Relaxed structures: Ge2SSe

The amount of As in Ge2SSe was varied, by putting it in place of one S atom in cells of 32 and 16 atoms. In each cell the atoms and the lattice relaxed.

Ge2SSe (Pmn21), relaxed in LDA (GPAW):
{"group": "Pmn2_1", "cell": {"a": 3.735, "b": 10.407, "c": 4.157}, "sites": [["Ge", "2a", 0, 0.1359, 0.3988], ["Ge", "2a", 0, 0.6274, 0.1174], ["S", "2a", 0, 0.4003, 0.995], ["Se", "2a", 0, 0.8918, 0.4887]]}

Ge2SSe (Pmn21), relaxed in optB88-vdW (CP2K):
{"group": "Pmn2_1", "cell": {"a": 3.833, "b": 11.087, "c": 4.505}, "sites": [["Ge", "2a", 0, 0.1271, 0.3769], ["Ge", "2a", 0, 0.62, 0.1369], ["S", "2a", 0, 0.4041, 0.997], ["Se", "2a", 0, 0.8941, 0.4892]]}

As substituting for S in Ge2SSe (Pmn21), 12.5% As, relaxed in rev-vdW-DF2 (VASP):
32
Lattice="-7.5375 0.0244 -4.3978 7.5375 0.0244 -4.3978 0 -10.7207 0.0584" pbc="T T T"
Ge -0.034 -3.948 -8.175
Ge 0.022 -9.209 -7.083
Se -0.007 -1.057 -6.651
S -1.888 -4.277 -6.593
As 1.884 -4.209 -6.472
Ge -1.901 -6.648 -6.003
Ge 1.884 -6.683 -5.827
Ge 1.884 -1.425 -4.963
Ge -5.653 -1.436 -4.921
Ge -1.902 -1.417 -4.909
Ge 5.671 -1.417 -4.909
Se -5.653 -9.571 -4.418
Se -1.893 -9.556 -4.389
Se 1.884 -9.553 -4.37
Se 5.661 -9.556 -4.389
S -3.777 -6.355 -4.426
S -0.037 -6.441 -4.32
S 3.805 -6.441 -4.32
Ge 0.006 -4.055 -3.829
Ge 3.763 -4.055 -3.829
Ge -3.735 -3.973 -3.778
Ge -3.79 -9.233 -2.685
Ge -0.006 -9.299 -2.645
Ge 3.775 -9.299 -2.645
Se -3.762 -1.082 -2.253
Se 0.001 -1.149 -2.256
Se 3.768 -1.149 -2.256
S -1.881 -4.301 -2.196
S 1.884 -4.292 -2.241
Ge -1.868 -6.673 -1.605
Ge 1.884 -6.663 -1.619
S 0.009 -6.379 -0.028

As substituting for S in Ge2SSe (Pmn21), 12.5% As, relaxed in LDA (GPAW):
32
Lattice="-7.4366 0.0226 -4.1952 7.4366 0.0226 -4.1952 0 -10.339 0.0535" pbc="T T T"
Ge -0.019 -3.773 -7.813
Ge 0.02 -8.799 -6.745
Se -0.015 -1.02 -6.37
S -1.853 -4.088 -6.266
As 1.859 -4.055 -6.13
Ge -1.875 -6.456 -5.752
Ge 1.859 -6.533 -5.535
Ge -5.577 -1.454 -4.67
Ge 1.859 -1.456 -4.748
Ge -1.886 -1.439 -4.662
Ge 5.604 -1.439 -4.662
Se -5.577 -9.216 -4.242
Se -1.869 -9.202 -4.211
Se 1.859 -9.188 -4.193
Se 5.587 -9.202 -4.211
S -3.728 -6.158 -4.21
S -0.055 -6.244 -4.077
S 3.773 -6.244 -4.077
Ge 0.002 -3.868 -3.685
Ge 3.717 -3.868 -3.685
Ge -3.699 -3.796 -3.618
Ge -0.009 -8.905 -2.501
Ge 3.727 -8.905 -2.501
Ge -3.738 -8.822 -2.55
Se 0.005 -1.117 -2.178
Se 3.713 -1.117 -2.178
Se -3.703 -1.043 -2.175
S -1.865 -4.111 -2.071
S 1.859 -4.103 -2.124
Ge -1.843 -6.479 -1.557
Ge 1.859 -6.464 -1.585
S 0.01 -6.181 -0.015

As substituting for S in Ge2SSe (Pmn21), 12.5% As, relaxed in optB88-vdW (CP2K):
32
Lattice="-7.6373 0.0228 -4.5626 7.6373 0.0228 -4.5626 0 -11.0046 0.0552" pbc="T T T"
Ge -0.041 -4.096 -8.445
Ge 0.02 -9.502 -7.42
Se -0.004 -1.09 -6.923
S -1.914 -4.413 -6.813
As 1.909 -4.368 -6.737
Ge -1.922 -6.798 -6.168
Ge 1.909 -6.82 -5.972
Ge -5.728 -1.424 -5.175
Ge -1.921 -1.409 -5.166
Ge 1.909 -1.417 -5.217
Ge 5.739 -1.409 -5.166
Se -5.728 -9.828 -4.603
Se -1.916 -9.815 -4.578
Se 1.909 -9.817 -4.569
Se 5.735 -9.815 -4.578
S -3.823 -6.527 -4.569
S -0.03 -6.592 -4.456
S 3.849 -6.592 -4.456
Ge -0.001 -4.185 -3.881
Ge 3.819 -4.185 -3.881
Ge -3.778 -4.119 -3.882
Ge -3.839 -9.525 -2.858
Ge -0.007 -9.576 -2.825
Ge 3.825 -9.576 -2.825
Se 0 -1.166 -2.357
Se 3.818 -1.166 -2.357
Se -3.814 -1.113 -2.361
S -1.904 -4.436 -2.25
S 1.909 -4.424 -2.278
Ge -1.896 -6.821 -1.605
Ge 1.909 -6.816 -1.615
S 0.004 -6.55 -0.006

As substituting for S in Ge2SSe (Pmn21), 25% As, relaxed in rev-vdW-DF2 (VASP):
16
Lattice="-3.741 -0.0243 -4.4997 3.741 -0.0243 -4.4997 0 -10.5765 -0.0549" pbc="T T T"
S 0.04 -6.349 -8.975
Ge -0.054 -3.976 -8.423
Ge 0.01 -9.114 -7.344
Se -0.043 -1.099 -6.855
Ge -1.871 -6.624 -6.127
Ge 1.871 -6.767 -5.946
Ge 1.871 -2.003 -5.384
Ge -1.871 -1.398 -5.087
Se -1.871 -9.425 -4.604
Se 1.871 -9.439 -4.499
S -0.04 -6.324 -4.475
Ge 0.054 -3.951 -3.923
Ge -0.01 -9.09 -2.844
Se 0.043 -1.075 -2.355
As -1.871 -4.197 -2.282
S 1.871 -4.218 -2.314

As substituting for S in Ge2SSe (Pmn21), 25% As, relaxed in LDA (GPAW):
16
Lattice="-3.6884 -0.0121 -4.3127 3.6884 -0.0121 -4.3127 0 -10.229 -0.0258" pbc="T T T"
S 0.039 -6.151 -8.582
Ge -0.045 -3.795 -8.086
Ge 0.015 -8.729 -6.996
Se -0.03 -1.039 -6.573
Ge -1.844 -6.428 -5.887
Ge 1.844 -6.616 -5.7
Ge 1.844 -1.913 -5.111
Ge -1.844 -1.399 -4.854
Se -1.844 -9.095 -4.401
Se 1.844 -9.098 -4.306
S -0.039 -6.139 -4.269
Ge 0.045 -3.783 -3.773
Ge -0.015 -8.717 -2.683
Se 0.03 -1.027 -2.26
As -1.844 -4.072 -2.167
S 1.844 -4.049 -2.189
